Relaxed structures: Zn2GaSi

In Zn2GaSi at 12 GPa, every Ga atom was replaced by Al, Mn or Fe. Each began in the structure of Zn2GaSi, and the atoms and the lattice relaxed at 12 GPa within its symmetry.

Zn2AlSi (Fm-3m), at 12 GPa, relaxed in PBE (Quantum ESPRESSO):
{"group": "Fm-3m", "cell": {"a": 6.105}, "sites": [["Al", "4b", 0, 0, 0.5], ["Si", "4a", 0, 0, 0], ["Zn", "8c", 0.25, 0.25, 0.25]]}

Zn2MnSi (Fm-3m), at 12 GPa, spin-polarized, relaxed in PBE (Quantum ESPRESSO):
{"group": "Fm-3m", "cell": {"a": 5.947}, "sites": [["Mn", "4b", 0, 0, 0.5], ["Si", "4a", 0, 0, 0], ["Zn", "8c", 0.25, 0.25, 0.25]]}

Zn2FeSi (Fm-3m), at 12 GPa, spin-polarized, relaxed in PBE (Quantum ESPRESSO):
{"group": "Fm-3m", "cell": {"a": 5.816}, "sites": [["Fe", "4b", 0, 0, 0.5], ["Si", "4a", 0, 0, 0], ["Zn", "8c", 0.25, 0.25, 0.25]]}
